Relaxed structures: MgZn3O4

Films of MgZn3O4 with (010) faces were cut to different thicknesses. Each has the bulk's composition, and bare surfaces. Indices refer to the conventional cell of the ordered crystal (Amm2). On the tetragonal axes of the simpler crystal in which Mg and Zn aren't told apart, (010) is of the type {110}. The in-plane lattice was held at the bulk's, and all atoms relaxed.

MgZn3O4 (Amm2), relaxed in PBEsol (VASP):
{"group": "Amm2", "cell": {"a": 3.264, "b": 7.797, "c": 7.791}, "sites": [["Mg", "2b", 0.5, 0, 0.1811], ["O", "2a", 0, 0, 0.3163], ["O", "2a", 0, 0, 0.6838], ["O", "4e", 0.5, 0.1827, 0.0021], ["Zn", "2b", 0.5, 0, 0.8184], ["Zn", "4d", 0, 0.1809, 0.4981]]}

The (010) surface of MgZn3O4 (Amm2), 3.9 Å film, relaxed in PBEsol (VASP):
8
Lattice="7.791 0 0 0 3.2635 0 0 0 15.8491" pbc="T T F"
Zn 7.779 0 6.567
O 3.926 1.632 6.587
O 1.377 0 7.925
O 6.41 0 7.925
Mg 2.537 1.632 7.925
Zn 5.22 1.632 7.925
Zn 7.779 0 9.283
O 3.926 1.632 9.262

The (010) surface of MgZn3O4 (Amm2), 7.8 Å film, relaxed in PBEsol (VASP):
16
Lattice="7.791 0 0 0 3.2635 0 0 0 19.7485" pbc="T T F"
O 3.899 1.632 6.436
Zn 7.771 0 6.699
Zn 5.249 1.632 7.691
Mg 2.556 1.632 7.807
O 1.429 0 7.913
O 6.349 0 7.952
O 3.885 1.632 9.324
Zn 0.026 0 9.431
Zn 3.922 0 10.317
O 7.781 1.632 10.425
O 2.453 0 11.796
O 5.324 0 11.836
Mg 6.452 1.632 11.941
Zn 1.353 1.632 12.057
Zn 3.875 0 13.049
O 0.004 1.632 13.313

The (010) surface of MgZn3O4 (Amm2), 11.7 Å film, relaxed in PBEsol (VASP):
24
Lattice="7.791 0 0 0 3.2635 0 0 0 23.6478" pbc="T T F"
O 3.894 1.632 6.447
Zn 7.764 0 6.671
Zn 5.229 1.632 7.727
Mg 2.556 1.632 7.83
O 1.417 0 7.901
O 6.347 0 7.944
O 3.879 1.632 9.341
Zn 0.013 0 9.387
Zn 3.928 0 10.389
O 7.79 1.632 10.409
O 2.481 0 11.824
O 5.338 0 11.824
Zn 1.459 1.632 11.824
Mg 6.372 1.632 11.824
O 7.79 1.632 13.239
Zn 3.928 0 13.259
Zn 0.013 0 14.26
O 3.879 1.632 14.307
O 1.417 0 15.747
O 6.347 0 15.704
Mg 2.556 1.632 15.817
Zn 5.229 1.632 15.921
Zn 7.764 0 16.977
O 3.894 1.632 17.201
